Relaxed structures from a DFT study of interstitial Mo in Sb2Te3 (R-3m)

They can include metastable forms and reference structures, such as a clean host or a free molecule. Learned potentials proposed many of the starting structures, and made any amorphous part.

A periodic cell (MoSb38Te57, charge +1, atomic moments summing to 0.9 μB), relaxed in r2SCAN+rVV10:
96
Lattice="-4.2864 9.8991 -10.3073 -15.0026 3.7122 0 -4.2864 12.3739 10.3073" pbc="T T T"
Te -4.302 9.888 -10.285
Sb -12.874 12.301 -8.342
Sb -17.186 12.352 -8.339
Sb -8.573 12.354 -8.28
Te -17.149 14.815 -6.667
Te -4.27 7.413 -6.605
Te -15.002 11.13 -6.645
Te -10.707 11.125 -6.624
Te -6.407 11.148 -6.618
Te -12.86 14.814 -6.628
Te -8.578 14.86 -6.628
Te -10.732 6.188 -3.609
Te -6.447 6.206 -3.619
Te -17.125 9.92 -3.62
Te -12.841 9.919 -3.608
Te -8.583 9.888 -3.63
Te -4.29 9.892 -3.604
Te -15.028 13.623 -3.628
Te -10.715 13.624 -3.596
Te -6.42 13.59 -3.599
Te -17.187 17.278 -3.649
Te -8.505 17.271 -3.594
Te -12.826 17.503 -3.635
Sb -6.428 8.648 -1.954
Sb -17.129 12.388 -1.954
Sb -8.586 12.371 -1.956
Sb -15.057 16.109 -2.044
Sb -17.126 19.71 -2.005
Sb -8.492 19.754 -1.96
Sb -12.849 4.97 -1.912
Sb -8.563 5.022 -1.885
Sb -4.251 5.024 -1.925
Sb -14.95 8.688 -1.93
Sb -10.706 8.664 -1.942
Sb -12.795 12.38 -1.865
Sb -10.574 16.084 -1.864
Sb -6.375 16.058 -1.911
Sb -19.369 16.029 -1.841
Sb -12.824 19.809 -1.757
Te -10.7 3.692 0.037
Te -6.421 3.717 0.009
Te -2.151 3.698 -0.015
Te -12.846 7.423 0.03
Te -8.574 7.402 0.029
Te -4.3 7.448 0.046
Te -14.989 11.134 0.045
Te -10.719 11.139 0.025
Te -6.445 11.141 0.02
Te -8.577 14.843 0.001
Te -17.131 14.866 0.032
Te -19.236 18.539 0.036
Te -17.125 22.24 0.018
Te -21.448 22.278 -0.012
Te -12.841 14.853 0.062
Te -15.005 18.531 0.062
Te -10.672 18.542 0.093
Te -12.847 22.309 0.1
Sb -4.245 9.939 1.891
Sb -10.703 6.116 1.972
Sb -14.992 6.156 1.954
Sb -17.173 9.91 2.004
Sb -12.91 9.932 2.004
Sb -14.98 13.626 1.989
Sb -10.77 13.587 1.963
Sb -6.334 13.572 1.998
Sb -17.104 17.335 2.031
Sb -12.833 17.322 2.007
Sb -8.571 17.312 2.029
Sb -19.258 21.042 1.999
Sb -14.98 21.031 1.991
Sb -10.722 21.034 2.032
Sb -6.482 6.201 2.059
Sb -8.591 9.88 2.23
Te -17.168 12.383 3.634
Te -15.011 8.66 3.651
Te -12.848 12.375 3.69
Te -19.262 16.081 3.68
Te -14.98 16.071 3.702
Te -10.702 16.068 3.682
Te -6.388 16.054 3.661
Te -17.152 19.808 3.689
Te -12.852 19.802 3.702
Te -10.849 8.549 3.812
Te -8.538 12.481 3.818
Te -6.29 8.638 3.856
Mo -8.634 9.838 4.92
Te -6.574 11.063 6.649
Te -14.976 11.111 6.693
Te -10.521 11.054 6.665
Te -17.123 14.839 6.703
Te -12.828 14.836 6.683
Te -8.572 14.935 6.717
Te -19.295 18.562 6.707
Sb -14.922 13.611 8.358
Sb -6.433 13.697 8.387
Sb -10.667 13.752 8.412

A periodic cell (MoSb38Te57, charge +2, atomic moments summing to 1.7 μB), relaxed in r2SCAN+rVV10:
96
Lattice="-4.2864 9.8991 -10.3073 -15.0026 3.7122 0 -4.2864 12.3739 10.3073" pbc="T T T"
Te -4.29 9.889 -10.272
Sb -6.411 8.667 -8.257
Sb -12.854 12.32 -8.305
Sb -17.164 12.362 -8.299
Sb -8.554 12.368 -8.24
Te -4.27 7.41 -6.572
Te -14.997 11.13 -6.595
Te -10.707 11.135 -6.579
Te -6.406 11.139 -6.573
Te -17.138 14.835 -6.612
Te -12.864 14.816 -6.599
Te -8.587 14.853 -6.588
Te -17.119 9.914 -3.652
Te -8.568 9.886 -3.671
Te -4.295 9.894 -3.652
Te -15.02 13.633 -3.681
Te -6.415 13.587 -3.653
Te -17.187 17.301 -3.673
Te -12.825 17.424 -3.672
Te -10.716 6.181 -3.646
Te -6.427 6.194 -3.647
Te -12.842 9.92 -3.646
Te -10.697 13.622 -3.638
Te -8.497 17.285 -3.627
Sb -15.076 16.107 -2.07
Sb -6.438 8.646 -1.964
Sb -10.717 8.658 -1.971
Sb -17.156 12.392 -1.997
Sb -8.582 12.355 -1.98
Sb -17.134 19.712 -1.953
Sb -12.856 4.955 -1.942
Sb -8.565 5 -1.91
Sb -4.261 5.009 -1.938
Sb -14.964 8.676 -1.946
Sb -12.806 12.374 -1.903
Sb -19.374 16.033 -1.884
Sb -6.384 16.05 -1.944
Sb -10.569 16.07 -1.884
Sb -8.47 19.739 -1.914
Sb -12.812 19.798 -1.768
Te -10.707 3.707 0.048
Te -6.413 3.708 0.028
Te -2.135 3.698 0
Te -12.845 7.423 0.026
Te -8.569 7.392 0.009
Te -4.285 7.45 0.042
Te -10.732 11.149 0.003
Te -6.433 11.14 0.032
Te -8.559 14.846 -0.002
Te -17.127 14.863 0.037
Te -19.255 18.542 0.045
Te -21.425 22.269 0.003
Te -17.125 22.257 0.028
Te -14.988 11.136 0.06
Te -12.85 14.855 0.072
Te -15.002 18.536 0.077
Te -10.682 18.547 0.078
Te -12.842 22.292 0.081
Sb -4.244 9.945 1.948
Sb -10.828 13.625 1.936
Sb -10.685 6.099 1.968
Sb -6.479 6.143 2.003
Sb -14.974 6.172 2
Sb -17.166 9.932 2.046
Sb -12.916 9.949 1.97
Sb -14.99 13.634 2.027
Sb -19.227 21.04 2.042
Sb -14.966 21.04 2.021
Sb -6.333 13.577 2.056
Sb -17.09 17.339 2.059
Sb -12.827 17.338 2.055
Sb -8.546 17.304 2.054
Sb -8.602 9.895 2.218
Te -15.002 8.669 3.695
Te -17.157 12.387 3.707
Te -12.869 12.38 3.71
Te -19.268 16.079 3.741
Te -10.71 16.069 3.717
Te -6.395 16.079 3.72
Te -17.133 19.811 3.744
Te -12.851 19.808 3.747
Te -10.811 8.598 3.826
Te -6.3 8.598 3.836
Te -8.578 12.474 3.818
Te -14.991 16.088 3.755
Mo -8.556 9.879 4.97
Te -10.613 11.083 6.628
Te -6.523 11.064 6.648
Te -12.809 14.822 6.641
Te -14.955 11.1 6.652
Te -17.121 14.829 6.665
Te -8.55 14.92 6.67
Te -19.292 18.566 6.671
Sb -14.923 13.575 8.313
Sb -10.659 13.685 8.342
Sb -6.438 13.707 8.4

A periodic cell (MoSb38Te57), relaxed in r2SCAN+rVV10:
96
Lattice="-4.2864 9.8991 -10.3073 -15.0026 3.7122 0 -4.2864 12.3739 10.3073" pbc="T T T"
Sb -8.563 12.339 -8.371
Sb -17.178 12.309 -8.35
Sb -12.855 12.296 -8.346
Te -4.293 7.376 -6.671
Te -15.016 11.075 -6.675
Te -10.728 11.087 -6.678
Te -6.48 11.087 -6.663
Te -8.587 14.816 -6.653
Te -17.216 14.744 -6.56
Te -12.813 14.768 -6.567
Te -10.715 6.139 -3.761
Te -12.9 9.881 -3.76
Te -8.607 9.871 -3.759
Te -17.104 17.254 -3.768
Te -6.412 6.147 -3.692
Te -17.119 9.843 -3.666
Te -4.436 9.851 -3.728
Te -14.989 13.541 -3.687
Te -6.526 13.51 -3.674
Te -10.721 13.577 -3.685
Te -12.771 17.272 -3.698
Te -8.559 17.302 -3.689
Sb -10.73 8.639 -2.184
Sb -17.186 19.741 -2.085
Sb -12.847 4.92 -1.998
Sb -8.584 4.932 -1.986
Sb -15.003 8.645 -2.001
Sb -6.427 8.634 -2.026
Sb -17.129 12.311 -1.952
Sb -12.889 12.348 -1.997
Sb -8.597 12.325 -1.986
Sb -19.375 15.972 -1.999
Sb -10.678 16.036 -1.965
Sb -15.019 16.066 -2.028
Sb -6.41 16.059 -2.04
Sb -12.861 19.78 -2.034
Sb -8.573 19.793 -1.987
Sb -4.288 4.925 -1.949
Te -10.721 3.551 -0.142
Te -15.122 11.164 -0.128
Te -6.34 11.157 -0.115
Te -17.143 14.826 -0.054
Te -19.27 18.519 -0.064
Te -14.991 18.533 -0.077
Te -10.709 18.537 -0.052
Te -21.426 22.228 -0.06
Te -6.455 3.739 0.002
Te -2.123 3.688 0.003
Te -4.322 7.417 -0.009
Te -12.847 14.793 -0.025
Te -8.567 14.778 -0.003
Te -17.147 22.224 -0.049
Te -12.857 22.248 -0.036
Te -12.782 7.448 0.127
Te -8.714 7.466 0.108
Te -10.758 10.964 0.099
Mo -10.733 8.632 1.872
Sb -17.152 17.296 1.899
Sb -12.861 17.303 1.91
Sb -8.587 17.277 1.92
Sb -19.292 20.975 1.902
Sb -15.012 20.994 1.914
Sb -10.725 21.019 1.943
Sb -10.727 5.913 2.044
Sb -14.97 6.18 2.003
Sb -6.489 6.187 2.004
Sb -17.199 9.849 1.983
Sb -4.264 9.879 1.981
Sb -8.386 9.998 2.042
Sb -15.007 13.617 1.961
Sb -10.721 13.561 1.972
Sb -6.419 13.607 1.964
Sb -13.086 9.984 2.067
Te -14.999 16.074 3.62
Te -10.717 16.082 3.624
Te -6.427 16.062 3.635
Te -17.151 19.758 3.617
Te -12.864 19.759 3.628
Te -6.37 8.643 3.745
Te -17.148 12.363 3.667
Te -12.877 12.431 3.743
Te -8.545 12.434 3.733
Te -19.255 16.081 3.651
Te -15.097 8.572 3.764
Te -10.674 8.67 4.336
Te -15.026 10.996 6.538
Te -6.402 11.137 6.593
Te -10.702 11.224 6.605
Te -17.135 14.875 6.621
Te -12.841 14.893 6.641
Te -8.57 14.853 6.633
Te -19.282 18.538 6.6
Sb -15 13.626 8.325
Sb -6.415 13.594 8.3
Sb -10.706 13.638 8.358
Te -19.276 16.075 10.282

A periodic cell (MoSb38Te57, charge +1, atomic moments summing to 0.9 μB), relaxed in r2SCAN+rVV10:
96
Lattice="-4.2864 9.8991 -10.3073 -15.0026 3.7122 0 -4.2864 12.3739 10.3073" pbc="T T T"
Te -4.299 9.887 -10.277
Sb -12.854 12.329 -8.32
Sb -17.162 12.364 -8.318
Sb -8.559 12.365 -8.259
Te -4.266 7.417 -6.574
Te -14.992 11.14 -6.605
Te -10.712 11.141 -6.585
Te -6.413 11.146 -6.578
Te -17.146 14.831 -6.621
Te -12.859 14.832 -6.588
Te -8.576 14.864 -6.581
Te -10.733 6.182 -3.65
Te -6.438 6.199 -3.656
Te -17.124 9.917 -3.661
Te -8.577 9.886 -3.665
Te -15.03 13.628 -3.682
Te -17.192 17.281 -3.672
Te -12.813 17.46 -3.682
Te -12.849 9.916 -3.644
Te -4.299 9.891 -3.645
Te -10.705 13.625 -3.632
Te -6.422 13.591 -3.643
Te -8.498 17.271 -3.621
Sb -15.047 16.101 -2.068
Sb -6.436 8.648 -1.956
Sb -10.724 8.654 -1.96
Sb -17.145 12.385 -1.977
Sb -8.583 12.355 -1.972
Sb -17.114 19.715 -2
Sb -12.872 4.953 -1.935
Sb -8.578 5.008 -1.912
Sb -4.264 5.009 -1.95
Sb -14.974 8.673 -1.941
Sb -12.816 12.373 -1.895
Sb -19.367 16.029 -1.875
Sb -10.578 16.059 -1.873
Sb -6.376 16.051 -1.932
Sb -8.508 19.738 -1.947
Sb -12.841 19.794 -1.78
Te -10.71 3.7 0.031
Te -6.417 3.71 0.001
Te -2.144 3.692 -0.012
Te -12.851 7.419 0.022
Te -8.573 7.396 0.022
Te -4.289 7.451 0.047
Te -14.997 11.138 0.037
Te -10.737 11.147 0.01
Te -6.444 11.139 0.038
Te -8.564 14.846 0.001
Te -17.129 14.863 0.031
Te -19.241 18.541 0.048
Te -21.437 22.275 -0.002
Te -17.131 22.256 0.02
Te -12.849 14.855 0.055
Te -15.003 18.534 0.074
Te -10.682 18.547 0.086
Te -12.846 22.294 0.088
Sb -4.25 9.93 1.936
Sb -10.685 6.113 1.989
Sb -14.98 6.173 1.981
Sb -17.16 9.927 2.033
Sb -12.904 9.94 1.996
Sb -14.978 13.635 2.007
Sb -10.766 13.608 1.97
Sb -17.095 17.335 2.044
Sb -12.828 17.33 2.036
Sb -8.55 17.319 2.044
Sb -19.243 21.043 2.025
Sb -14.972 21.036 2.012
Sb -10.702 21.042 2.044
Sb -6.459 6.212 2.062
Sb -6.34 13.579 2.054
Sb -8.629 9.892 2.205
Te -15.003 8.665 3.695
Te -17.152 12.386 3.692
Te -12.851 12.372 3.711
Te -19.268 16.077 3.73
Te -14.983 16.073 3.746
Te -10.698 16.072 3.716
Te -6.391 16.082 3.717
Te -17.142 19.807 3.729
Te -12.855 19.806 3.741
Te -10.829 8.576 3.807
Te -6.272 8.594 3.9
Te -8.565 12.5 3.854
Mo -8.599 9.85 4.896
Te -6.564 11.046 6.617
Te -10.567 11.074 6.625
Te -12.825 14.829 6.649
Te -14.96 11.101 6.654
Te -17.136 14.825 6.66
Te -8.567 14.929 6.672
Te -19.301 18.558 6.665
Sb -14.944 13.593 8.334
Sb -10.686 13.739 8.398
Sb -6.455 13.685 8.368

A periodic cell (MoSb20Te30), relaxed in r2SCAN+rVV10:
51
Lattice="10.7161 -3.7122 0 -4.2864 2.4748 -10.3073 0 14.8487 0" pbc="T T T"
Te 0.013 9.888 -10.256
Te 4.341 9.884 -10.22
Te 2.119 13.645 -10.24
Sb 0.027 4.94 -8.387
Sb 2.135 8.669 -8.354
Sb 2.135 1.223 -8.332
Sb 6.417 1.191 -8.337
Sb 4.314 4.918 -8.337
Sb -2.133 8.623 -8.331
Sb 0.019 12.411 -8.274
Sb 4.249 12.352 -8.313
Sb -2.155 16.096 -8.35
Sb 6.473 8.642 -8.142
Te -2.129 3.74 -6.676
Te 2.128 3.784 -6.652
Te -0.03 7.425 -6.672
Te 4.253 0.048 -6.621
Te 6.416 3.738 -6.63
Te 2.119 11.15 -6.608
Te -0.038 14.892 -6.602
Te 4.171 7.348 -6.482
Te -1.989 11.062 -6.456
Te 6.371 11.302 -6.444
Mo 6.446 8.675 -5.479
Te 8.461 9.783 -3.807
Te 6.468 -1.139 -3.733
Te -0.03 2.4 -3.731
Te 4.255 2.484 -3.71
Te 8.552 2.487 -3.69
Te 2.123 6.155 -3.684
Te 6.458 6.364 -3.732
Te 4.426 9.797 -3.676
Te 2.161 13.553 -3.687
Te 0.112 9.846 -3.646
Sb 8.492 -2.392 -2.039
Sb 2.085 1.232 -1.997
Sb 6.373 1.291 -1.988
Sb -0.057 4.945 -1.992
Sb 4.219 4.966 -2
Sb 8.643 4.959 -2.003
Sb 0.107 12.29 -1.951
Sb 4.314 12.372 -1.991
Sb 2.176 8.559 -1.914
Sb 6.525 8.639 -1.814
Te 2.133 3.728 -0.071
Te 0.006 7.428 -0.105
Te 2.15 11.148 -0.07
Te 4.261 -0.04 -0.029
Te 8.557 -0.011 -0.049
Te 6.47 3.759 -0.003
Te 10.675 11.132 -0.01

A periodic cell (MoSb38Te57), relaxed in r2SCAN+rVV10:
96
Lattice="-4.2864 9.8991 -10.3073 -15.0026 3.7122 0 -4.2864 12.3739 10.3073" pbc="T T T"
Te -4.303 9.887 -10.284
Sb -12.87 12.312 -8.329
Sb -8.575 12.329 -8.286
Sb -17.168 12.373 -8.34
Te -17.151 14.812 -6.653
Te -4.267 7.421 -6.616
Te -15.001 11.131 -6.645
Te -10.714 11.119 -6.623
Te -6.419 11.128 -6.611
Te -12.859 14.836 -6.605
Te -8.561 14.836 -6.622
Te -12.832 17.528 -3.692
Te -10.72 6.193 -3.596
Te -6.427 6.218 -3.605
Te -17.121 9.916 -3.607
Te -12.828 9.91 -3.589
Te -8.575 9.89 -3.611
Te -4.281 9.888 -3.597
Te -15.019 13.608 -3.61
Te -10.703 13.62 -3.592
Te -6.42 13.597 -3.598
Te -17.214 17.247 -3.636
Te -8.502 17.271 -3.591
Sb -15.057 16.076 -2.015
Sb -17.154 19.702 -1.992
Sb -8.513 19.76 -1.958
Sb -12.843 4.963 -1.908
Sb -8.554 5.021 -1.878
Sb -4.248 5.017 -1.911
Sb -14.95 8.682 -1.924
Sb -10.683 8.666 -1.915
Sb -6.401 8.667 -1.931
Sb -17.108 12.37 -1.907
Sb -12.78 12.371 -1.855
Sb -8.559 12.378 -1.936
Sb -19.35 16.024 -1.861
Sb -10.599 16.09 -1.892
Sb -6.371 16.073 -1.901
Sb -12.835 19.802 -1.807
Te -10.695 3.696 0.029
Te -6.418 3.688 0.001
Te -2.144 3.689 -0.006
Te -12.851 7.419 0.048
Te -14.985 11.129 0.038
Te -6.452 11.137 0.048
Te -17.109 14.871 0.02
Te -8.586 14.853 0.003
Te -19.223 18.548 0.022
Te -17.123 22.248 0.025
Te -21.449 22.281 -0.011
Te -8.567 7.405 0.065
Te -4.292 7.442 0.056
Te -10.705 11.127 0.066
Te -12.835 14.848 0.061
Te -14.989 18.53 0.088
Te -10.681 18.548 0.076
Te -12.851 22.293 0.087
Sb -4.268 9.913 1.938
Sb -14.989 6.159 1.979
Sb -10.698 6.185 1.997
Sb -17.15 9.89 2.005
Sb -12.852 9.901 2.024
Sb -14.974 13.611 1.99
Sb -10.749 13.59 2.012
Sb -6.383 13.569 2.037
Sb -17.117 17.324 2.031
Sb -12.852 17.319 2.001
Sb -8.587 17.322 2.021
Sb -19.264 21.034 1.984
Sb -14.991 21.005 1.981
Sb -10.727 21.028 2.026
Sb -6.46 6.176 2.086
Sb -8.521 9.898 2.179
Te -17.158 12.374 3.644
Te -15.011 8.644 3.665
Te -12.84 12.362 3.711
Te -19.271 16.076 3.704
Te -14.987 16.057 3.701
Te -10.695 16.074 3.696
Te -6.401 16.068 3.661
Te -17.16 19.799 3.687
Te -12.861 19.792 3.701
Te -10.894 8.53 3.864
Te -6.261 8.617 3.867
Te -8.533 12.51 3.857
Mo -8.627 9.832 4.815
Te -10.511 11.017 6.597
Te -6.564 11.066 6.648
Te -14.975 11.109 6.698
Te -17.116 14.845 6.703
Te -12.826 14.848 6.687
Te -8.563 14.939 6.719
Te -19.288 18.56 6.706
Sb -14.931 13.638 8.385
Sb -10.664 13.716 8.376
Sb -6.434 13.681 8.389

A periodic cell (MoSb20Te30), relaxed in r2SCAN+rVV10:
51
Lattice="10.7161 -3.7122 0 -4.2864 2.4748 -10.3073 0 14.8487 0" pbc="T T T"
Te 4.263 2.522 -10.278
Te -2.143 6.174 -10.291
Te 2.067 13.636 -10.245
Sb 4.073 12.42 -8.526
Sb 6.46 1.102 -8.359
Sb -2.15 8.46 -8.442
Sb 2.179 1.293 -8.255
Sb 0.003 4.84 -8.334
Sb 4.353 5.055 -8.336
Sb 2.185 8.669 -8.298
Sb -0.246 12.411 -8.258
Sb -2.211 15.766 -8.31
Sb 6.765 8.942 -8.115
Te 4.296 0.03 -6.652
Te -2.146 3.593 -6.706
Te 6.435 3.706 -6.676
Te -0.026 7.399 -6.676
Te 2.061 11.225 -6.672
Te 2.159 3.747 -6.628
Te 4.289 7.511 -6.629
Te -2.112 11.03 -6.353
Te 6.418 11.408 -6.381
Mo -1.845 13.787 -6.347
Te 0.353 15.087 -5.996
Te 4.285 9.841 -3.82
Te -0.01 9.855 -3.792
Te 2.19 13.56 -3.767
Te 6.44 -1.201 -3.68
Te 4.292 2.415 -3.739
Te 2.122 6.107 -3.748
Te 6.4 6.159 -3.674
Te 8.514 9.88 -3.677
Te 8.557 2.499 -3.639
Te -0.007 2.575 -3.587
Sb 2.146 1.201 -2.056
Sb 2.182 8.595 -2.103
Sb 0.02 12.262 -2.078
Sb 4.319 12.329 -2.144
Sb 4.244 4.931 -2.006
Sb 8.538 4.925 -1.985
Sb 8.61 -2.421 -1.859
Sb 6.348 1.213 -1.9
Sb -0.051 5.076 -1.9
Sb 6.33 8.558 -1.899
Te 2.114 11.057 -0.216
Te 4.24 7.362 -0.136
Te 8.539 7.483 -0.059
Te 10.66 11.136 -0.084
Te 4.265 -0.048 -0.009
Te 6.426 3.74 -0.01
Te 0.018 7.485 0

A periodic cell (MoSb20Te30), relaxed in r2SCAN+rVV10:
51
Lattice="10.7161 -3.7122 0 -4.2864 2.4748 -10.3073 0 14.8487 0" pbc="T T T"
Te 0.036 2.518 -10.289
Te -2.122 6.172 -10.289
Te 4.321 9.823 -10.301
Te 2.169 13.641 -10.271
Sb 0.094 12.444 -8.542
Sb 6.497 1.054 -8.434
Sb 0.085 4.935 -8.355
Sb -2.099 8.587 -8.354
Sb 2.051 8.729 -8.412
Sb 2.202 1.28 -8.258
Sb 4.341 12.286 -8.336
Sb -2.124 15.992 -8.321
Sb 4.456 5.054 -8.154
Sb 6.511 8.395 -8.235
Te -2.139 3.66 -6.678
Te -0.048 7.454 -6.653
Te 6.436 11.041 -6.697
Te 2.05 11.212 -6.725
Te 0.015 14.809 -6.658
Te 4.315 -0.031 -6.643
Te 2.166 3.794 -6.569
Te 6.434 3.776 -6.527
Te -2.158 11.054 -6.515
Mo 5.825 6.587 -6.317
Te 3.753 7.96 -5.995
Te 0.041 2.345 -3.791
Te 6.456 -1.214 -3.68
Te 4.332 2.406 -3.717
Te 8.643 2.4 -3.723
Te 2.144 6.09 -3.727
Te 6.429 6.181 -3.706
Te 0.051 9.856 -3.734
Te 8.558 9.85 -3.711
Te 2.143 13.607 -3.663
Te 4.362 10.039 -3.596
Sb 8.594 -2.356 -2.012
Sb 2.148 1.236 -2.018
Sb 6.459 1.2 -1.969
Sb 8.706 4.845 -2.004
Sb 0.028 4.909 -2.035
Sb 4.285 4.864 -2.038
Sb 2.175 8.65 -1.984
Sb 6.498 8.714 -1.958
Sb -0.047 12.343 -2.04
Sb 4.224 12.437 -1.866
Te 0.033 7.331 -0.182
Te 8.608 -0.084 -0.087
Te 2.146 11.136 -0.121
Te 6.454 3.74 -0.012
Te 4.25 7.414 -0.04
Te 0.011 14.801 -0.005

A periodic cell (MoSb20Te30, charge +1, atomic moments summing to 0.8 μB), relaxed in r2SCAN+rVV10:
51
Lattice="10.7161 -3.7122 0 -4.2864 2.4748 -10.3073 0 14.8487 0" pbc="T T T"
Te 4.426 2.553 -10.256
Te -2.165 6.241 -10.268
Mo 6.517 3.723 -8.616
Sb 4.123 5.073 -8.372
Sb 6.44 8.627 -8.385
Sb 4.313 12.341 -8.367
Sb 0.05 12.414 -8.404
Sb -2.082 16.016 -8.403
Sb 6.496 0.992 -8.276
Sb 2.239 1.289 -8.323
Sb -0.009 4.979 -8.263
Sb 2.163 8.689 -8.337
Sb -1.897 8.832 -8.2
Te 6.459 11.125 -6.71
Te 2.147 11.174 -6.67
Te 0.043 14.845 -6.697
Te 4.313 -0.005 -6.607
Te -2.076 3.666 -6.582
Te 2.171 3.726 -6.576
Te 4.289 7.507 -6.619
Te -2.132 11.278 -6.603
Te 0.072 7.448 -6.512
Te 6.453 3.789 -6.115
Te 2.177 6.208 -3.924
Te 0.108 2.427 -3.791
Te 8.606 2.422 -3.808
Te -0.024 9.868 -3.768
Te 6.482 -1.252 -3.677
Te 4.34 2.405 -3.702
Te 6.448 6.23 -3.659
Te 4.313 9.942 -3.681
Te 8.613 9.958 -3.705
Te 2.19 13.649 -3.653
Sb 0.082 4.966 -2.314
Sb 2.141 8.663 -2.127
Sb 8.63 -2.484 -2.044
Sb 2.166 1.271 -1.962
Sb 6.461 1.263 -2.029
Sb 4.328 4.995 -2.011
Sb 8.576 4.96 -2.028
Sb -0.003 12.403 -2.023
Sb 6.395 8.726 -1.926
Sb 4.296 12.424 -1.944
Te 6.309 3.805 -0.137
Te 8.589 7.413 -0.052
Te 4.324 7.482 -0.127
Te 2.157 11.099 -0.06
Te 0.046 14.732 -0.088
Te 4.35 0.052 -0.001
Te 0.023 7.308 -0.02
Te 6.503 11.209 -0.03

A periodic cell (MoSb20Te30), relaxed in r2SCAN+rVV10:
51
Lattice="10.7161 -3.7122 0 -4.2864 2.4748 -10.3073 0 14.8487 0" pbc="T T T"
Te 0.039 9.916 -10.291
Te 4.397 9.964 -10.225
Te -2.222 13.667 -10.231
Mo 6.45 11.151 -8.559
Sb 6.408 1.175 -8.378
Sb 4.274 4.912 -8.358
Sb 0.01 4.975 -8.429
Sb -2.104 8.588 -8.396
Sb 4.087 12.504 -8.358
Sb 2.122 1.245 -8.326
Sb 6.477 8.43 -8.292
Sb 2.215 8.699 -8.309
Sb -0.052 12.38 -8.259
Sb -1.944 16.211 -8.246
Te 2.095 3.713 -6.678
Te 6.43 3.68 -6.724
Te 0.004 7.372 -6.702
Te 4.233 0.076 -6.591
Te -2.146 3.843 -6.629
Te 4.282 7.387 -6.603
Te -2.091 11.063 -6.557
Te 2.128 11.14 -6.558
Te 0.025 14.84 -6.517
Te 6.399 11.213 -6.086
Te 2.141 13.639 -3.915
Te -0.057 2.389 -3.757
Te 0.114 9.823 -3.791
Te 8.576 9.826 -3.813
Te 6.418 -1.217 -3.659
Te 4.265 2.494 -3.662
Te 8.609 2.553 -3.698
Te 6.459 6.153 -3.678
Te 4.328 9.801 -3.716
Te 2.173 6.237 -3.631
Sb 0.053 12.383 -2.301
Sb 2.095 1.225 -2.105
Sb 8.557 -2.476 -1.999
Sb 8.609 4.931 -2.033
Sb -0.046 4.97 -2.029
Sb 6.437 8.679 -2.022
Sb 4.291 12.404 -2.023
Sb 6.367 1.283 -1.927
Sb 4.274 4.99 -1.943
Sb 2.133 8.693 -1.943
Te 4.323 0.041 -0.159
Te 6.265 11.207 -0.152
Te 8.558 -0.028 -0.053
Te 0.013 7.256 -0.094
Te 2.119 3.655 -0.049
Te 6.476 3.764 -0.025
Te 10.705 10.994 -0.014

A periodic cell (MoSb20Te30, charge +4), relaxed in HSE06:
51
Lattice="10.7161 -3.7122 0 -4.2864 2.4748 -10.3073 0 14.8487 0" pbc="T T T"
Te 2.109 13.608 -10.283
Te 2.258 6.278 -10.238
Te -2.286 13.565 -10.24
Mo 4.444 7.426 -8.802
Sb 1.955 8.791 -8.429
Sb 4.262 12.326 -8.414
Sb 6.456 1.116 -8.339
Sb 2.185 1.176 -8.305
Sb 4.374 4.659 -8.293
Sb 0.091 4.986 -8.319
Sb -2.193 8.652 -8.31
Sb 0.038 12.421 -8.311
Sb -2.064 16.143 -8.315
Sb 6.723 8.803 -8.167
Te 4.291 -0.055 -6.682
Te 2.116 11.166 -6.664
Te 6.419 11.162 -6.656
Te -2.111 3.729 -6.644
Te 6.455 3.66 -6.601
Te 2.183 3.759 -6.632
Te 0.01 7.45 -6.643
Te 0.015 14.881 -6.641
Te -2.082 11.151 -6.522
Te 4.129 7.401 -6.321
Te -0.056 9.955 -3.931
Te 8.58 2.418 -3.813
Te 6.362 6.209 -3.801
Te 4.272 9.867 -3.656
Te 8.535 9.889 -3.699
Te 2.131 13.624 -3.661
Te 6.426 -1.18 -3.626
Te 0.003 2.48 -3.621
Te 4.291 2.46 -3.636
Te 2.147 6.094 -3.624
Sb 8.568 4.979 -2.378
Sb -0.065 12.358 -2.103
Sb 8.619 -2.482 -1.968
Sb 6.461 1.291 -2.039
Sb 4.272 4.954 -1.995
Sb 2.111 8.661 -2.002
Sb 6.384 8.656 -2.015
Sb 4.288 12.471 -2.028
Sb 2.149 1.237 -1.925
Sb -0.003 4.912 -1.948
Te 4.131 7.521 -0.109
Te 8.569 -0.095 -0.004
Te 4.287 -0.005 -0.004
Te 2.139 3.746 -0.018
Te 10.68 3.708 -0.029
Te 8.568 7.312 -0.043
Te -0.007 14.807 -0.043

A periodic cell (MoSb20Te30, charge +2, net moment 2 μB), relaxed in HSE06:
51
Lattice="10.7161 -3.7122 0 -4.2864 2.4748 -10.3073 0 14.8487 0" pbc="T T T"
Te 0.003 2.473 -10.294
Te 0.013 9.896 -10.241
Te 2.145 13.638 -10.203
Sb 4.345 4.778 -8.437
Sb 0.076 4.891 -8.357
Sb 2.076 8.674 -8.414
Sb -2.091 16.09 -8.435
Sb 6.443 1.105 -8.333
Sb 2.158 1.212 -8.338
Sb -2.136 8.485 -8.332
Sb 4.311 12.332 -8.295
Sb 0.152 12.479 -8.243
Sb 6.397 8.588 -8.07
Te 4.276 0.013 -6.665
Te 6.401 3.632 -6.698
Te -2.108 3.683 -6.715
Te 2.173 3.757 -6.686
Te -0.038 7.434 -6.667
Te 4.217 7.364 -6.56
Te -2.169 11.128 -6.56
Te 2.13 11.185 -6.615
Te 0.009 14.921 -6.623
Te 6.416 11.374 -6.417
Mo 6.373 8.771 -5.328
Te 4.259 9.936 -3.804
Te 6.456 -1.137 -3.725
Te 0.007 2.399 -3.731
Te 8.591 2.478 -3.662
Te 2.156 6.106 -3.715
Te 6.462 6.388 -3.659
Te 0.087 9.841 -3.667
Te 8.478 9.793 -3.748
Te 2.207 13.549 -3.667
Te 4.273 2.5 -3.629
Sb 8.526 -2.485 -2.244
Sb 2.13 1.162 -2.07
Sb 2.19 8.527 -2.133
Sb 6.449 1.279 -1.994
Sb 8.711 4.884 -1.966
Sb 4.343 12.313 -1.974
Sb -0.012 4.951 -1.944
Sb 4.256 4.976 -1.918
Sb 0.223 12.258 -1.852
Sb 6.564 8.586 -1.777
Te 0.017 7.423 -0.142
Te 2.195 11.125 -0.116
Te 8.568 -0.01 -0.014
Te 6.449 3.75 0
Te 2.146 3.763 -0.034
Te 8.579 7.424 -0.002
Te 10.707 11.1 -0.007
